Computed properties of Li4MoFe3P4 (Amm2)

The starting structure is that of LiFeP (P4/nmm), with 1/4 of the Fe replaced by Mo in one ordered arrangement.

VASP relaxed the cell in PBE, with PBE PAW potentials (Li_sv, P, Fe, Mo_sv), a 520 eV cutoff, Gaussian smearing of 0.1 eV. A copy was also relaxed with the machine-learned potential SevenNet-l3i5.

Computing times, on virtual CPUs of a shared server
Method | k-points | One run
PBE (VASP) | 8×5×5 | 3.1 min on 6 CPUs
SevenNet-l3i5 | n/a | under 1 s on 1 CPU
One run is the wall time to compute the 12-atom cell from scratch, at fixed geometry with those k-points, plus any analysis of its bands, orbitals and charges, which differs between methods.

The density of states is a broadened average over interpolated bands, and can be 20% or more from the value at the Fermi level itself. The formation energy's elemental references include orthorhombic P. The spins were started parallel, and another order may lie lower. The k-mesh alone can make changes of about 3% in the density of states, so its trend here is hardly resolved.

data_Li4MoFe3P4
_symmetry_space_group_name_H-M 'Amm2'
_symmetry_Int_Tables_number 38
_cell_length_a 3.679
_cell_length_b 7.499
_cell_length_c 12.272
_cell_angle_alpha 90
_cell_angle_beta 90
_cell_angle_gamma 90
loop_
_atom_site_label
_atom_site_fract_x
_atom_site_fract_y
_atom_site_fract_z
Li1 0.5 0 0.6824
Li2 0 0.2518 0.3239
Li3 0.5 0 0.1711
P1 0 0.2349 0.1117
P2 0.5 0 0.8951
P3 0.5 0 0.3795
Fe1 0 0 0.9971
Fe2 0.5 0.2557 0.4998
Mo1 0 0 0.504

Formation energy (eV/atom): PBE gives −0.601, SevenNet-l3i5 gives −0.631
Spin moment per atom (μB): PBE gives 0.24
Volume per atom (Å³): PBE gives 14.11, SevenNet-l3i5 gives 14.18
Bulk modulus (GPa): SevenNet-l3i5 gives 73
Density of states within 0.4 eV of E_F (states/eV per atom): PBE gives 0.49

It has no band gap in PBE, and the states at the Fermi level are mainly Fe d.

At 0 K, SevenNet-l3i5 finds no imaginary vibration in a supercell of 24 atoms.